Relaxed structures: Ta2Nb3N5

Hydrostatic pressure was applied to Ta2Nb3N5. The atoms and the lattice relaxed at each pressure.

Ta2Nb3N5 (R-3m), unstable to distortion according to a learned potential, relaxed in r2SCAN (VASP):
{"group": "R-3m", "cell": {"a": 3.119, "c": 38.213}, "sites": [["N", "3a", 0, 0, 0], ["N", "6c", 0, 0, 0.2017], ["N", "6c", 0, 0, 0.4014], ["Nb", "3b", 0, 0, 0.5], ["Nb", "6c", 0, 0, 0.2994], ["Ta", "6c", 0, 0, 0.0994]]}

Ta2Nb3N5 (R-3m), unstable to distortion according to a learned potential, relaxed in PBEsol (VASP):
{"group": "R-3m", "cell": {"a": 3.099, "c": 37.895}, "sites": [["N", "3a", 0, 0, 0], ["N", "6c", 0, 0, 0.2011], ["N", "6c", 0, 0, 0.4009], ["Nb", "3b", 0, 0, 0.5], ["Nb", "6c", 0, 0, 0.2997], ["Ta", "6c", 0, 0, 0.0997]]}

Ta2Nb3N5 (R-3m), unstable to distortion according to a learned potential, relaxed in LAK (VASP):
{"group": "R-3m", "cell": {"a": 3.145, "c": 38.637}, "sites": [["N", "3a", 0, 0, 0], ["N", "6c", 0, 0, 0.2024], ["N", "6c", 0, 0, 0.4019], ["Nb", "3b", 0, 0, 0.5], ["Nb", "6c", 0, 0, 0.2992], ["Ta", "6c", 0, 0, 0.0992]]}

Ta2Nb3N5 (R-3m), at 5 GPa, relaxed in r2SCAN (VASP):
{"group": "R-3m", "cell": {"a": 3.104, "c": 38.013}, "sites": [["N", "3a", 0, 0, 0], ["N", "6c", 0, 0, 0.2016], ["N", "6c", 0, 0, 0.4013], ["Nb", "3b", 0, 0, 0.5], ["Nb", "6c", 0, 0, 0.2995], ["Ta", "6c", 0, 0, 0.0995]]}

Ta2Nb3N5 (R-3m), at 5 GPa, relaxed in PBEsol (VASP):
{"group": "R-3m", "cell": {"a": 3.085, "c": 37.706}, "sites": [["N", "3a", 0, 0, 0], ["N", "6c", 0, 0, 0.201], ["N", "6c", 0, 0, 0.4008], ["Nb", "3b", 0, 0, 0.5], ["Nb", "6c", 0, 0, 0.2998], ["Ta", "6c", 0, 0, 0.0997]]}

Ta2Nb3N5 (R-3m), at 10 GPa, relaxed in r2SCAN (VASP):
{"group": "R-3m", "cell": {"a": 3.09, "c": 37.827}, "sites": [["N", "3a", 0, 0, 0], ["N", "6c", 0, 0, 0.2015], ["N", "6c", 0, 0, 0.4012], ["Nb", "3b", 0, 0, 0.5], ["Nb", "6c", 0, 0, 0.2995], ["Ta", "6c", 0, 0, 0.0995]]}

Ta2Nb3N5 (R-3m), at 10 GPa, relaxed in PBEsol (VASP):
{"group": "R-3m", "cell": {"a": 3.071, "c": 37.522}, "sites": [["N", "3a", 0, 0, 0], ["N", "6c", 0, 0, 0.201], ["N", "6c", 0, 0, 0.4007], ["Nb", "3b", 0, 0, 0.5], ["Nb", "6c", 0, 0, 0.2998], ["Ta", "6c", 0, 0, 0.0997]]}

Ta2Nb3N5 (R-3m), at 20 GPa, relaxed in r2SCAN (VASP):
{"group": "R-3m", "cell": {"a": 3.065, "c": 37.487}, "sites": [["N", "3a", 0, 0, 0], ["N", "6c", 0, 0, 0.2013], ["N", "6c", 0, 0, 0.4011], ["Nb", "3b", 0, 0, 0.5], ["Nb", "6c", 0, 0, 0.2996], ["Ta", "6c", 0, 0, 0.0996]]}

Ta2Nb3N5 (R-3m), at 20 GPa, relaxed in PBEsol (VASP):
{"group": "R-3m", "cell": {"a": 3.046, "c": 37.223}, "sites": [["N", "3a", 0, 0, 0], ["N", "6c", 0, 0, 0.2009], ["N", "6c", 0, 0, 0.4007], ["Nb", "3b", 0, 0, 0.5], ["Nb", "6c", 0, 0, 0.2999], ["Ta", "6c", 0, 0, 0.0998]]}

Ta2Nb3N5 (R-3m), at 20 GPa, relaxed in LAK (VASP):
{"group": "R-3m", "cell": {"a": 3.087, "c": 37.847}, "sites": [["N", "3a", 0, 0, 0], ["N", "6c", 0, 0, 0.2018], ["N", "6c", 0, 0, 0.4015], ["Nb", "3b", 0, 0, 0.5], ["Nb", "6c", 0, 0, 0.2994], ["Ta", "6c", 0, 0, 0.0995]]}
